Monoclinic CsKVF5 from first principles

The starting structure is that of K2FeF5 (C2/m), with Fe replaced by V, and the K on one of its sites replaced by Cs.

Method
VASP relaxed the atoms and the lattice in PBE+U, with PBE PAW potentials (F, K_sv, V_pv, Cs_sv), a 520 eV cutoff, Gaussian smearing of 0.05 eV, U = 3.25 eV on V d and 4×4×3 k-points along the computed cell's own vectors. r2SCAN was run once at that geometry, with no U, from the same starting spins. The spins are collinear and spin–orbit coupling is left out, so no moment has an orbital part. An atom's moment is the part within a sphere round it, so the atoms' moments needn't add up to the cell's. In a test, such moments on V to Ni lay typically 0.2 to 0.4 μB from measured ordered moments. In a test, a search of spin orders like the one below ended with antiparallel spins for three in four known antiferromagnets, and with parallel ones for seven in eight ferromagnets.

Computing times, on virtual CPUs of a shared Intel Xeon server
Method | k-points | Work | Runs | Total CPU time
PBE+U (VASP) | 4×4×3 | 1 cell of 16 atoms, relaxed | 6 | 4.2 h
r2SCAN (VASP) | 4×4×3 | 1 cell of 16 atoms, fixed geometry | 1 | 98 min
A total includes any relaxation, mostly from another method's geometry, and further runs for band edges, spin states, other properties or references, whose cells and meshes can differ.

The PBE+U formation energy is against the pure elements, each relaxed by the same method but with no U on V. It includes the fitted corrections of Wang et al. (2021) that the Materials Project uses: −0.462 eV for each F and −1.700 eV for each V. In a test on known compounds, such values lay typically 0.05 eV per atom from measured enthalpies, and over 0.18 in one case of ten. It doesn't show whether the crystal is stable against other compounds.

Results
Property | Method and value
Net spin moment of the 16-atom cell | PBE+U gives 0.00 μB, r2SCAN gives 0.00 μB
Formation energy | PBE+U gives −3.191 eV/atom
Volume | PBE+U gives 18.24 Å³ per atom

In PBE+U the state given has antiparallel spins that cancel, and a gap at the computed k-points. Its spins started with sizes of 3 μB on V. The crystal was first relaxed from a start with parallel spins, and one other pattern of signs was then tried at that geometry. That lay 5 meV per atom of V below the first state, so it was relaxed in its turn and is the one given. The first had parallel spins, with a net moment of 4.00 μB for this cell. So small a difference leaves the true order open. The relaxation kept the symmetry of the atoms and their starting spins. Any distortions of under 0.02 Å were then averaged out.

Structure
The crystal is monoclinic (C2/m). Its 16-atom cell in POSCAR format:
CsKVF5
1.0
7.1475 -2.994 -0.1503
7.1475 2.994 -0.1503
-3.9289 0 6.9004
F K V Cs
10 2 2 2
Direct
0.5 0 0.5
0 0.5 0.5
0.9343 0.9343 0.6689
0.0657 0.0657 0.3311
0.6662 0.6662 0.6831
0.3338 0.3338 0.3169
0.6333 0.1054 0.9075
0.1054 0.6333 0.9075
0.3667 0.8946 0.0925
0.8946 0.3667 0.0925
0.5331 0.5331 0.2466
0.4669 0.4669 0.7534
0.8115 0.8115 0.7091
0.1885 0.1885 0.2909
0.8349 0.8349 0.2227
0.1651 0.1651 0.7773

Spin moments in μB, in the same order of atoms:
PBE+U: 0.00 0.00 0.00 0.00 0.00 0.00 0.01 0.01 −0.01 −0.01 0.00 0.00 1.89 −1.89 0.00 0.00
r2SCAN: 0.00 0.00 0.00 0.00 0.00 0.00 0.01 0.01 −0.01 −0.01 0.00 0.00 1.85 −1.85 0.00 0.00